Relaxed structures: SnGe5N8

Biaxial strain was applied to SnGe5N8 in the (001) plane. Positive strain is tensile. Indices refer to the conventional cell of the ordered crystal (Pm). On the hexagonal axes of the simpler crystal in which Ge and Sn aren't told apart, (001) is of the type {10-10}. The atoms and the rest of the lattice relaxed, so that the only stress is the imposed one.

SnGe5N8 (Pm), -1.2% biaxial strain in the (001) plane, relaxed in PBEsol (VASP):
{"group": "Pm", "cell": {"a": 8.004, "b": 3.099, "c": 8.219, "beta": 118.55}, "sites": [["Ge", "1a", 0.1583, 0, 0.7632], ["Ge", "1a", 0.2399, 0, 0.4113], ["Ge", "1b", 0.4031, 0.5, 0.1657], ["Ge", "1b", 0.7525, 0.5, 0.5748], ["Ge", "1b", 0.842, 0.5, 0.2491], ["N", "1a", 0.3193, 0, 0.6621], ["N", "1a", 0.334, 0, 0.0201], ["N", "1a", 0.6731, 0, 0.6341], ["N", "1a", 0.9812, 0, 0.3293], ["N", "1b", 0.0168, 0.5, 0.7051], ["N", "1b", 0.2971, 0.5, 0.3241], ["N", "1b", 0.6609, 0.5, 0.3234], ["N", "1b", 0.7228, 0.5, 0.9989], ["Sn", "1a", 0.5992, 0, 0.8389]]}

SnGe5N8 (Pm), +1.2% biaxial strain in the (001) plane, relaxed in PBEsol (VASP):
{"group": "Pm", "cell": {"a": 8.173, "b": 3.174, "c": 8.198, "beta": 119.76}, "sites": [["Ge", "1a", 0.3999, 0, 0.2292], ["Ge", "1a", 0.7626, 0, 0.1647], ["Ge", "1b", 0.169, 0.5, 0.4062], ["Ge", "1b", 0.2489, 0.5, 0.836], ["Ge", "1b", 0.5876, 0.5, 0.766], ["N", "1a", 0.0248, 0, 0.3349], ["N", "1a", 0.3149, 0, 0.9733], ["N", "1a", 0.6527, 0, 0.6978], ["N", "1a", 0.6557, 0, 0.3168], ["N", "1b", 0.3226, 0.5, 0.295], ["N", "1b", 0.3306, 0.5, 0.6642], ["N", "1b", 0.7018, 0.5, 0.0268], ["N", "1b", 0.9954, 0.5, 0.6938], ["Sn", "1a", 0.8335, 0, 0.5953]]}

SnGe5N8 (Pm), +2.4% biaxial strain in the (001) plane, relaxed in PBEsol (VASP):
{"group": "Pm", "cell": {"a": 8.138, "b": 3.212, "c": 8.171, "beta": 118.85}, "sites": [["Ge", "1a", 0.4057, 0, 0.1678], ["Ge", "1a", 0.83, 0, 0.2237], ["Ge", "1b", 0.1786, 0.5, 0.7733], ["Ge", "1b", 0.237, 0.5, 0.4076], ["Ge", "1b", 0.5845, 0.5, 0.8331], ["N", "1a", 0.047, 0, 0.711], ["N", "1a", 0.3085, 0, 0.3356], ["N", "1a", 0.6613, 0, 0.9689], ["N", "1a", 0.6632, 0, 0.3156], ["N", "1b", 0.3313, 0.5, 0.0314], ["N", "1b", 0.3313, 0.5, 0.6658], ["N", "1b", 0.6863, 0.5, 0.6795], ["N", "1b", 0.9723, 0.5, 0.2926], ["Sn", "1a", 0.7629, 0, 0.5939]]}

SnGe5N8 (Pm), +2.4% biaxial strain in the (001) plane, other dimensions held, relaxed in PBEsol (VASP):
{"group": "Pm", "cell": {"a": 8.245, "b": 3.212, "c": 8.295, "beta": 119.72}, "sites": [["Ge", "1a", 0.3992, 0, 0.2258], ["Ge", "1a", 0.7657, 0, 0.1681], ["Ge", "1b", 0.1722, 0.5, 0.4069], ["Ge", "1b", 0.2443, 0.5, 0.8323], ["Ge", "1b", 0.5891, 0.5, 0.7711], ["N", "1a", 0.0283, 0, 0.3342], ["N", "1a", 0.3081, 0, 0.9697], ["N", "1a", 0.6553, 0, 0.3165], ["N", "1a", 0.6567, 0, 0.7056], ["N", "1b", 0.3251, 0.5, 0.2951], ["N", "1b", 0.3318, 0.5, 0.6653], ["N", "1b", 0.7025, 0.5, 0.0306], ["N", "1b", 0.9918, 0.5, 0.6839], ["Sn", "1a", 0.8298, 0, 0.595]]}
